Monoclinic PtPdTi2Ge4 from first principles

This crystal was modelled from PtPdNi2Ge4 (Pm; itself made from NiGe by substitution) by replacing Ni by Ti.

Method
PBE: plane-wave DFT (VASP), gave the structure
PET-OMat-S: machine-learned potential, relaxed for itself

Computing times, on virtual CPUs of a shared server
Method | k-points | One run
PBE (VASP) | 6×10×6 | 4.3 min on 2 CPUs
PET-OMat-S | n/a | under 1 s on 1 CPU
One run is the wall time to compute the 8-atom cell from scratch, at fixed geometry with those k-points, plus any analysis of its bands, orbitals and charges, which differs between methods.

The density of states is a broadened average over interpolated bands, and can be 20% or more from the value at the Fermi level itself.

Structure
The crystal is monoclinic (Pm). Its primitive cell in POSCAR format:
PtPdTi2Ge4
1.0
-0.005 0 -5.725
0 3.698 0
6.4159 0 -0.0011
Ti Ge Pd Pt
2 4 1 1
Direct
0.4747 0.5 0.3166
0.0256 0 0.8192
0.6751 0 0.0776
0.3449 0.5 0.9247
0.1526 0 0.424
0.8268 0.5 0.5768
0.5094 0 0.6799
0.9908 0.5 0.1812

Properties
Method | Formation energy (eV/atom) | Volume per atom (Å³) | Bulk modulus (GPa) | Density of states at E_F (states/eV per atom)
PBE | −0.442 | 16.98 | n/a | 0.48
PET-OMat-S | −0.435 | 16.98 | 116 | n/a

It has no band gap in PBE.

Stability
At 0 K, PET-OMat-S finds no imaginary vibration in a supercell of 64 atoms.